MgCdPbZnSe4 (I-4)

MgCdPbZnSe4 was modelled from Mg2HgZnSe4 (I-42m) by replacing Hg by Pb, then replacing 50% of the Mg by Cd in an ordered pattern.

How was it computed?
The geometry is from HSE06 (our DFT code, 420 eV cutoff) under symmetry constraints. Values from r2SCAN (our DFT code), PBEsol+U (VASP; U = 7.5 eV on Zn d) and the machine-learned potential PET-OMAD-S+D3(BJ) follow a separate relaxation.

Computing times, on virtual CPUs of a shared AMD EPYC server
Method | k-points | One run
HSE06 (our DFT code) | 4×4×4 | 2.1 min on 2 CPUs
r2SCAN (our DFT code) | 6×6×6 | 2 min on 1 CPU
PBEsol+U (VASP) | 6×6×6 | not given
rSCAN (GPAW) | 6×6×6 | not given
HLE17 (VASP) | 6×6×6 | not given
B1WC (VASP) | 3×3×3 | not given
PET-OMAD-S+D3(BJ) | n/a | under 1 s on 1 CPU
One run is the wall time to compute the 8-atom cell from scratch, at fixed geometry with those k-points, plus any analysis of its bands, orbitals and charges, which differs between methods. Semilocal runs correct the energies, forces and stresses of HSE06 (our DFT code) and B1WC (VASP) for a coarse k-mesh, and a single run's time leaves them out.

Spin-orbit coupling is left out of the properties listed below, though the crystal holds Pb.

What does the calculation predict?
Property | HSE06 | r2SCAN | PBEsol+U | PET-OMAD-S+D3(BJ)
Band gap (eV) | 1.96 | 1.61 | 1.17 | n/a
Formation energy (eV/atom) | −0.826 | −0.846 | n/a | −0.578
Volume per atom (Å³) | 29.04 | 28.76 | 27.99 | 27.27
Harmonic-mean electron mass (m_e) | n/a | 0.449 | 0.411 | n/a
Harmonic-mean hole mass (m_e) | n/a | 0.68 | 0.60 | n/a

In HSE06 the gap is indirect.

What is known of its stability?
At 0 K, HSE06 finds no imaginary vibration at the zone centre, though PET-OMAD-S+D3(BJ) finds almost no stiffness against one strain.

Where are the atoms?
The crystal is tetragonal (I-4). Its primitive cell in POSCAR format:
MgCdPbZnSe4
1.0
-3.1271 3.1271 5.9399
3.1271 -3.1271 5.9399
3.1271 3.1271 -5.9399
Cd Mg Zn Se Pb
1 1 1 4 1
Direct
0.25 0.75 0.5
0.75 0.25 0.5
0.5 0.5 0
0.145 0.5811 0.9885
0.4189 0.4074 0.5639
0.5926 0.1565 0.0115
0.8435 0.855 0.4361
0 0 0

Mg has 4 Se at 2.60 Å; Zn has 4 Se at 2.48 Å; Cd has 4 Se at 2.68 Å.